Crystal record: AlIn3Te4 (Pm-3m)

This crystal was modelled from InTe (Fm-3m) by replacing 25% of the In by Al in an ordered pattern.

Method
The geometry is from r2SCAN (our DFT code, 500 eV cutoff) under symmetry constraints. Values from the hybrid HSE06 (our DFT code), PBEsol (our DFT code) and the machine-learned potential PET-OMAD-S follow a separate relaxation.

Computing times, on virtual CPUs of a shared AMD EPYC server
Method | k-points | One run
r2SCAN (our DFT code) | 6×6×6 | 45 s on 1 CPU
r2SCAN (VASP) | 6×6×6 | not given
PBEsol (our DFT code) | 6×6×6 | 23 s on 1 CPU
HSE06 (our DFT code) | 5×5×5 | 37 s on 4 CPUs
PET-OMAD-S | n/a | under 1 s on 1 CPU
One run is the wall time to compute the 8-atom cell from scratch, at fixed geometry with those k-points, plus any analysis of its bands, orbitals and charges, which differs between methods.

HSE06 tends to make a metal's bands too wide and its moments too large, so a GGA is often nearer to measurement. The density of states is a broadened average over interpolated bands, and can be 20% or more from the value at the Fermi level itself.

Structure
The crystal is cubic (Pm-3m). Its primitive cell in extended XYZ format, in Å:
8
Lattice="0 0 -6.1431 0 -6.1431 0 -6.1431 0 0" pbc="T T T"
Al 0 0 0
In -3.072 -3.072 0
In -3.072 0 -3.072
In 0 -3.072 -3.072
Te -3.072 -3.072 -3.072
Te 0 0 -3.072
Te 0 -3.072 0
Te -3.072 0 0

Properties
Property | r2SCAN | HSE06 | PBEsol | PET-OMAD-S
Formation energy (eV/atom) | −0.327 | −0.283 | −0.254 | −0.259
Volume per atom (Å³) | 28.98 | 28.80 | 28.02 | 27.96
Bulk modulus (GPa) | n/a | n/a | 53 | 47
Density of states within 0.4 eV of E_F (states/eV per atom) | 0.39 | 0.39 | 0.39 | n/a

It has no band gap in r2SCAN, and the states at the Fermi level are mainly Te p and In s. It has none in HSE06 either.

Stability
At 0 K, PBEsol finds no imaginary vibration at the zone centre. Its r2SCAN energy of mixing from InTe and AlTe in the Fm-3m structure is +27 meV/atom.